Trigonal OsRu3Se8 from first principles

OsRu3Se8 was modelled from RuSe2 (Pa-3) by replacing 25% of the Ru by Os in an ordered pattern.

We optimised the atoms and lattice with plane-wave r2SCAN in VASP, keeping the symmetry. We then ran the hybrid HSE06 (VASP) on the result. For comparison we relaxed it with PBEsol (VASP).

Computing times, on virtual CPUs of a shared Intel Xeon server
Method | k-points | One run
r2SCAN (VASP) | 6×6×6 | 2.2 min on 4 CPUs
PBEsol (VASP) | 6×6×6 | 4.3 min on 1 CPU
mBEEF (VASP) | 6×6×6 | 6 min on 2 CPUs
HSE06 (VASP) | 3×3×3 | 7.4 min on 16 CPUs
HSE12 (VASP) | 3×3×3 | 11 min on 16 CPUs
One run is the wall time to compute the 12-atom cell from scratch, at fixed geometry with those k-points, plus any analysis of its bands, orbitals and charges, which differs between methods.

Spin-orbit coupling is left out of the properties listed below, though the crystal holds Os. The thermal expansion is from quasi-harmonic theory to first order, for the perfect crystal. Against 74 measured crystals, r2SCAN's mean coefficient was typically 10% off, and one time in ten 30% or more. PBEsol's was no worse, at 9% and 21%. The phonons were computed in supercells, with k-meshes of their own. The learned potential's expansion is only a rough guide: typically 10% off PBEsol's, and at times a third or more.

The crystal is trigonal, R-3 (No. 148, hexagonal axes), with a = 8.444 Å, c = 10.358 Å. Its sites are Se 6c (0, 0, 0.3803), 18f (0.2527, 0.2464, 0.1266); Os 3a (0, 0, 0); Ru 9e (0, 1/2, 0).

Band gap (eV): r2SCAN gives 0.33, HSE06 gives 1.00, PBEsol gives 0.02
Formation energy (eV/atom): r2SCAN gives −0.463, PBEsol gives −0.428
Volume per atom (Å³): r2SCAN gives 17.77, PBEsol gives 17.34
Mean linear thermal expansion coefficient at 300 K (10⁻⁶/K): r2SCAN gives 7.28, PBEsol gives 6.76

In r2SCAN the valence edge is mainly Os d and Ru d; the conduction edge is mainly Se p. The hybrid HSE12 in the program VASP disagrees on the band gap, giving 1.28 eV.

At 0 K, r2SCAN finds no imaginary vibration at the zone centre.